Relaxed structures: PbHfO3

Superlattices of PbHfO3 and PbZrO3 were built with (001) interfaces. Each has n planes of Hf and then n of Zr, and n was varied. Each stands free: its atoms and lattice relaxed, so the two kinds of layer share one in-plane lattice. The two pure crystals are given unstrained, in the same structure.

Pb2HfZrO6 (P4mm), 1 + 1 superlattice, unstable to distortion according to a learned potential, relaxed in PBEsol (VASP):
{"group": "P4mm", "cell": {"a": 4.107, "c": 8.426}, "sites": [["Hf", "1b", 0.5, 0.5, 0.7783], ["O", "1b", 0.5, 0.5, 0.012], ["O", "1b", 0.5, 0.5, 0.5162], ["O", "2c", 0, 0.5, 0.2431], ["O", "2c", 0, 0.5, 0.746], ["Pb", "1a", 0, 0, 0.0611], ["Pb", "1a", 0, 0, 0.565], ["Zr", "1b", 0.5, 0.5, 0.2796]]}

Pb2HfZrO6 (P4mm), 2 + 2 superlattice, unstable to distortion according to a learned potential, relaxed in PBEsol (VASP):
{"group": "P4mm", "cell": {"a": 4.107, "c": 16.856}, "sites": [["Hf", "1b", 0.5, 0.5, 0.6401], ["Hf", "1b", 0.5, 0.5, 0.8882], ["O", "1b", 0.5, 0.5, 0.005], ["O", "1b", 0.5, 0.5, 0.257], ["O", "1b", 0.5, 0.5, 0.5091], ["O", "1b", 0.5, 0.5, 0.757], ["O", "2c", 0, 0.5, 0.1206], ["O", "2c", 0, 0.5, 0.3724], ["O", "2c", 0, 0.5, 0.6239], ["O", "2c", 0, 0.5, 0.8721], ["Pb", "1a", 0, 0, 0.0296], ["Pb", "1a", 0, 0, 0.2814], ["Pb", "1a", 0, 0, 0.5335], ["Pb", "1a", 0, 0, 0.7817], ["Zr", "1b", 0.5, 0.5, 0.1389], ["Zr", "1b", 0.5, 0.5, 0.3908]]}
